Cu5AuAs2 (I4/mmm)

This crystal was modelled from Cu3N (Pm-3m) by replacing N by As, then replacing 16.7% of the Cu by Au in an ordered pattern.

Method
Structure relaxed by r2SCAN in our DFT code. Also run on that structure: the hybrid HSE06 (our DFT code). Relaxed separately: PBEsol (our DFT code).

Computing times, on virtual CPUs of a shared AMD EPYC server
Method | k-points | One run
r2SCAN (our DFT code) | 6×6×6 | 58 s on 1 CPU
PBEsol (our DFT code) | 6×6×6 | 44 s on 1 CPU
r2SCAN0 (VASP) | 3×3×3 | not given
HSE06 (our DFT code) | 3×3×3 | 56 s on 1 CPU
One run is the wall time to compute the 8-atom cell from scratch, at fixed geometry with those k-points, plus any analysis of its bands, orbitals and charges, which differs between methods.

A machine-learned potential finds that this structure, once disturbed, distorts and gains at least 386 meV per atom.

Properties
Property | r2SCAN | HSE06 | PBEsol
Band gap (eV) | 0.96 | 1.55 | 0.73
Formation energy (eV/atom) | 0.455 | n/a | 0.573
Volume per atom (Å³) | 24.15 | n/a | 23.72
Harmonic-mean electron mass (m_e) | 0.320 | n/a | 0.317

In r2SCAN the gap is direct in this ordered cell; the valence edge is mainly As p and Cu d; the conduction edge is mainly Cu p and Au p. r2SCAN0 typically makes a semiconductor's gap 0.7 eV too wide. The hybrid r2SCAN0 in the program VASP disagrees on the band gap, giving 2.33 eV.

Stability
At 0 K, r2SCAN finds it unstable, with imaginary vibration at the zone centre (down to 100i cm⁻¹). In r2SCAN it is unstable against its elements.

Structure
The crystal is tetragonal (I4/mmm). Its primitive cell in JSON:
{"lattice_angstrom": [[0.0, 4.5292, 4.5292], [-4.7094, -4.5292, 0.0], [4.7094, -4.5292, 0.0]], "species": ["As", "As", "Au", "Cu", "Cu", "Cu", "Cu", "Cu"], "fractional": [[0.5, 0.7402, 0.2598], [0.5, 0.2598, 0.7402], [0.5, 0.0, 0.0], [0.5, 0.5, 0.5], [0.5, 0.0, 0.5], [0.5, 0.5, 0.0], [0.0, 0.5, 0.0], [0.0, 0.0, 0.5]]}